Relaxed structures: SnW2MoS8

In SnW2MoS8, one S atom in 24 (site 2 of 4) was replaced by Cl or As. All runs used one cell of 36 atoms, in which the atoms and the lattice relaxed.

Cl substituting for S (site 2 of 4) in SnW2MoS8 (P-6m2), 1 in 24, relaxed in r2SCAN+D3(BJ):
{"group": "P31m", "cell": {"a": 5.677, "c": 24.573}, "sites": [["Cl", "1a", 0, 0, 0.8125], ["Mo", "1a", 0, 0, 0.5005], ["Mo", "2b", "1/3", "2/3", 0.5005], ["S", "1a", 0, 0, 0.1899], ["S", "1a", 0, 0, 0.314], ["S", "1a", 0, 0, 0.6892], ["S", "2b", "1/3", "2/3", 0.1899], ["S", "2b", "1/3", "2/3", 0.314], ["S", "2b", "1/3", "2/3", 0.6853], ["S", "2b", "1/3", "2/3", 0.8102], ["S", "3c", 0, 0.3328, 0.9318], ["S", "3c", 0, 0.3332, 0.5622], ["S", "3c", 0, 0.3334, 0.4387], ["S", "3c", 0, 0.3339, 0.0662], ["Sn", "1a", 0, 0, 0.9995], ["Sn", "2b", "1/3", "2/3", 0.9992], ["W", "3c", 0, 0.3333, 0.2519], ["W", "3c", 0, 0.345, 0.7479]]}

Cl substituting for S (site 2 of 4) in SnW2MoS8 (P-6m2), 1 in 24, relaxed in rVV10:
{"group": "P31m", "cell": {"a": 5.767, "c": 24.631}, "sites": [["Cl", "1a", 0, 0, 0.8139], ["Mo", "1a", 0, 0, 0.5004], ["Mo", "2b", "1/3", "2/3", 0.5005], ["S", "1a", 0, 0, 0.1889], ["S", "1a", 0, 0, 0.3145], ["S", "1a", 0, 0, 0.6889], ["S", "2b", "1/3", "2/3", 0.1889], ["S", "2b", "1/3", "2/3", 0.3145], ["S", "2b", "1/3", "2/3", 0.6847], ["S", "2b", "1/3", "2/3", 0.8114], ["S", "3c", 0, 0.3326, 0.9304], ["S", "3c", 0, 0.3331, 0.5629], ["S", "3c", 0, 0.3334, 0.4379], ["S", "3c", 0, 0.3342, 0.0674], ["Sn", "1a", 0, 0, 0.9996], ["Sn", "2b", "1/3", "2/3", 0.9991], ["W", "3c", 0, 0.3333, 0.2517], ["W", "3c", 0, 0.3458, 0.7482]]}

As substituting for S (site 2 of 4) in SnW2MoS8 (P-6m2), 1 in 24, relaxed in r2SCAN+D3(BJ):
{"group": "P31m", "cell": {"a": 5.682, "c": 24.375}, "sites": [["As", "1a", 0, 0, 0.8187], ["Mo", "1a", 0, 0, 0.5012], ["Mo", "2b", "1/3", "2/3", 0.5013], ["S", "1a", 0, 0, 0.1888], ["S", "1a", 0, 0, 0.3138], ["S", "1a", 0, 0, 0.689], ["S", "2b", "1/3", "2/3", 0.1887], ["S", "2b", "1/3", "2/3", 0.3137], ["S", "2b", "1/3", "2/3", 0.6872], ["S", "2b", "1/3", "2/3", 0.8115], ["S", "3c", 0, 0.3284, 0.0646], ["S", "3c", 0, 0.3332, 0.5636], ["S", "3c", 0, 0.3334, 0.439], ["S", "3c", 0, 0.3388, 0.9292], ["Sn", "1a", 0, 0, 0.9949], ["Sn", "2b", "1/3", "2/3", 0.998], ["W", "3c", 0, 0.3333, 0.2513], ["W", "3c", 0, 0.3363, 0.7499]]}

As substituting for S (site 2 of 4) in SnW2MoS8 (P-6m2), 1 in 24, relaxed in rVV10:
{"group": "P31m", "cell": {"a": 5.771, "c": 24.486}, "sites": [["As", "1a", 0, 0, 0.8199], ["Mo", "1a", 0, 0, 0.5011], ["Mo", "2b", "1/3", "2/3", 0.5011], ["S", "1a", 0, 0, 0.1883], ["S", "1a", 0, 0, 0.3144], ["S", "1a", 0, 0, 0.6885], ["S", "2b", "1/3", "2/3", 0.1881], ["S", "2b", "1/3", "2/3", 0.3144], ["S", "2b", "1/3", "2/3", 0.6864], ["S", "2b", "1/3", "2/3", 0.812], ["S", "3c", 0, 0.3252, 0.0661], ["S", "3c", 0, 0.3332, 0.564], ["S", "3c", 0, 0.3334, 0.4382], ["S", "3c", 0, 0.3421, 0.9281], ["Sn", "1a", 0, 0, 0.9936], ["Sn", "2b", "1/3", "2/3", 0.999], ["W", "3c", 0, 0.3333, 0.2513], ["W", "3c", 0, 0.3368, 0.7498]]}
